TaNb2WO8 (P-1)

TaNb2WO8 was built from Nb3WO8 (C2/m; itself made from NbO2 by substitution) by replacing 33.3% of the Nb by Ta in an ordered pattern.

How was it computed?
We optimised the atoms and lattice with plane-wave PBEsol in VASP, keeping the symmetry. For comparison we relaxed it with the machine-learned potential PET-OMAD-S.

Computing times, on virtual CPUs of a shared server
Method | k-points | One run
PBEsol (VASP) | 6×6×6 | 3.3 min on 4 CPUs
rSCAN (VASP) | 6×6×6 | 3.8 min on 12 CPUs
PET-OMAD-S | n/a | under 1 s on 1 CPU
One run is the wall time to compute the 12-atom cell from scratch, at fixed geometry with those k-points, plus any analysis of its bands, orbitals and charges, which differs between methods.

A machine-learned potential finds that this structure, once disturbed, distorts and gains at least 7 meV per atom. The density of states is a broadened average over interpolated bands, and can be 20% or more from the value at the Fermi level itself.

Where are the atoms?
The crystal is triclinic (P-1). Its primitive cell in POSCAR format:
TaNb2WO8
1.0
-2.8203 -0.0174 4.9447
2.8269 -0.0173 4.9488
0.0002 4.9401 0.0006
O Ta Nb W
8 1 2 1
Direct
0.64 0.6458 0.2881
0.6495 0.1388 0.2145
0.8548 0.8599 0.7191
0.3505 0.8612 0.7855
0.1452 0.1401 0.2809
0.1376 0.6501 0.2121
0.36 0.3542 0.7119
0.8624 0.3499 0.7879
0.5 0 0.5
0 0.5 0.5
0.5 0.5 0
0 0 0

What does the calculation predict?
Method | Formation energy (eV/atom) | Volume per atom (Å³) | Bulk modulus (GPa) | Density of states within 0.4 eV of E_F (states/eV per atom)
PBEsol | −2.477 | 11.50 | n/a | 0.45
PET-OMAD-S | n/a | 11.50 | 257 | n/a

It has no band gap in PBEsol, and the states at the Fermi level are mainly Nb d and W d.

What is known of its stability?
At 0 K, PET-OMAD-S finds it unstable, with imaginary vibration at the zone centre (down to 233i cm⁻¹).